Trigonal RbCaSbBr6 from first principles

RbCaSbBr6 was derived from RbCaSbI6 (P312) by replacing I by Br.

Structure relaxed by HSE06 in our DFT code. Relaxed separately: r2SCAN (our DFT code) and the hybrid HISS+SOC (our DFT code).

Computing times, on virtual CPUs of a shared AMD EPYC server
Method | k-points | One run
HSE06 (our DFT code) | 4×4×3 | 2 min on 2 CPUs
r2SCAN (our DFT code) | 4×4×3 | 43 s on 1 CPU
r2SCAN+D3(BJ) (GPAW) | 4×4×3 | not given
HLE17 (VASP) | 4×4×3 | not given
HISS+SOC (our DFT code) | 2×2×2 | 2.3 min on 2 CPUs
One run is the wall time to compute the 9-atom cell from scratch, at fixed geometry with those k-points, plus any analysis of its bands, orbitals and charges, which differs between methods. Semilocal runs correct the energies, forces and stresses of HISS+SOC (our DFT code) for a coarse k-mesh, and a single run's time leaves them out.

The formation energy's elemental references include the Br2 molecule. HISS is a doubly range-separated hybrid on PBE, with exact exchange only at middle range.

Property | Method and value
Band gap (eV) | HSE06 gives 3.87, r2SCAN gives 3.37, HISS+SOC gives 3.83
Formation energy (eV/atom) | HSE06 gives −1.528, r2SCAN gives −1.651
Volume per atom (Å³) | HSE06 gives 40.49, r2SCAN gives 39.47, HISS+SOC gives 39.94
Bulk modulus (GPa) | HISS+SOC gives 11
Harmonic-mean electron mass (m_e) | r2SCAN gives 1.129
Shear modulus (GPa) | HISS+SOC gives 4

In HSE06 the gap is direct. HLE17 in the program VASP disagrees on the harmonic-mean electron mass, giving 2.034 m_e. Local-orbital LDA in the program SIESTA disagrees on the volume per atom, giving 34.39 Å³.

At 0 K, HSE06 finds no imaginary vibration at the zone centre, though PBEsol in our DFT code finds a vibration that is very soft or unstable.

data_RbCaSbBr6
_symmetry_space_group_name_H-M 'P312'
_symmetry_Int_Tables_number 149
_cell_length_a 7.433
_cell_length_b 7.433
_cell_length_c 7.616
_cell_angle_alpha 90
_cell_angle_beta 90
_cell_angle_gamma 120
loop_
_atom_site_label
_atom_site_fract_x
_atom_site_fract_y
_atom_site_fract_z
Ca1 0.3333 0.6667 0.5
Rb1 0 0 0
Sb1 0.6667 0.3333 0.5
Br1 0.6343 0.0093 0.2861